Trigonal Cu2CoAl from first principles

Cu2CoAl was modelled from Ir2CoAl (P-3m1; itself made from Co by substitution) by replacing Ir by Cu.

PBE: plane-wave DFT (Quantum ESPRESSO), gave the structure
SevenNet-0: machine-learned potential, relaxed for itself

Computing times, on virtual CPUs of a shared server
Method | k-points | One run
PBE (Quantum ESPRESSO) | 15×15×2 | 4.4 min on 8 CPUs
SevenNet-0 | n/a | under 1 s on 1 CPU
One run is the wall time to compute the 8-atom cell from scratch, at fixed geometry with those k-points, plus any analysis of its bands, orbitals and charges, which differs between methods.

The density of states is a broadened average over interpolated bands, and can be 20% or more from the value at the Fermi level itself. Bulk Cu2CoAl was computed with one antiparallel order, which can lower its symmetry. At its relaxed geometry under PBE, the parallel order ends within 15 meV per magnetic atom, so the true order is left open.

Trigonal, P-3m1 (No. 164), with a = 2.624 Å, c = 8.364 Å
Al 1a (0, 0, 0)
Co 1b (0, 0, 1/2)
Cu 2d (2/3, 1/3, 0.253)

Formation energy (eV/atom): PBE gives 0.056, SevenNet-0 gives −0.001
Volume per atom (Å³): PBE gives 12.47, SevenNet-0 gives 12.36
Bulk modulus (GPa): SevenNet-0 gives 156
Density of states within 0.4 eV of E_F (states/eV per atom): PBE gives 0.69

It has no band gap in PBE.

At 0 K, SevenNet-0 finds no imaginary vibration at the zone centre. In PBE it is unstable against its elements.